Relaxed structures: Bi2MnFeO6

Biaxial strain was applied to Bi2MnFeO6 in the (0001) plane. Positive strain is tensile. The atoms and the rest of the lattice relaxed, so that the only stress is the imposed one.

Bi2MnFeO6 (R3), spin-polarized, unstable to distortion according to a learned potential, relaxed in PBEsol (VASP):
{"group": "R3", "cell": {"a": 5.492, "c": 13.418}, "sites": [["Bi", "3a", 0, 0, 0.492], ["Bi", "3a", 0, 0, 0.9891], ["Fe", "3a", 0, 0, 0.7188], ["Mn", "3a", 0, 0, 0.2136], ["O", "9b", 0.1035, 0.3367, 0.2883], ["O", "9b", 0.1116, 0.7565, 0.7918]]}

Bi2MnFeO6 (R3), -1% biaxial strain in the (0001) plane, spin-polarized, relaxed in PBEsol (VASP):
{"group": "R3", "cell": {"a": 5.437, "c": 13.592}, "sites": [["Bi", "3a", 0, 0, 0.4926], ["Bi", "3a", 0, 0, 0.9905], ["Fe", "3a", 0, 0, 0.7178], ["Mn", "3a", 0, 0, 0.2132], ["O", "9b", 0.1059, 0.3369, 0.288], ["O", "9b", 0.1134, 0.7598, 0.792]]}

Bi2MnFeO6 (R3), +1% biaxial strain in the (0001) plane, spin-polarized, relaxed in PBEsol (VASP):
{"group": "R3", "cell": {"a": 5.546, "c": 13.247}, "sites": [["Bi", "3a", 0, 0, 0.4915], ["Bi", "3a", 0, 0, 0.9876], ["Fe", "3a", 0, 0, 0.7199], ["Mn", "3a", 0, 0, 0.214], ["O", "9b", 0.1008, 0.336, 0.2887], ["O", "9b", 0.1099, 0.753, 0.7916]]}

Bi2MnFeO6 (R3), +2% biaxial strain in the (0001) plane, spin-polarized, relaxed in PBEsol (VASP):
{"group": "R3", "cell": {"a": 5.601, "c": 13.076}, "sites": [["Bi", "3a", 0, 0, 0.4908], ["Bi", "3a", 0, 0, 0.9861], ["Fe", "3a", 0, 0, 0.7209], ["Mn", "3a", 0, 0, 0.2144], ["O", "9b", 0.0981, 0.3351, 0.2891], ["O", "9b", 0.1083, 0.7497, 0.7914]]}

Bi2MnFeO6 (R3), +2% biaxial strain in the (0001) plane, other dimensions held, spin-polarized, relaxed in PBEsol (VASP):
{"group": "R3", "cell": {"a": 5.601, "c": 13.418}, "sites": [["Bi", "3a", 0, 0, 0.4955], ["Bi", "3a", 0, 0, 0.9909], ["Fe", "3a", 0, 0, 0.7206], ["Mn", "3a", 0, 0, 0.2134], ["O", "9b", 0.102, 0.3364, 0.2872], ["O", "9b", 0.1122, 0.7537, 0.7906]]}
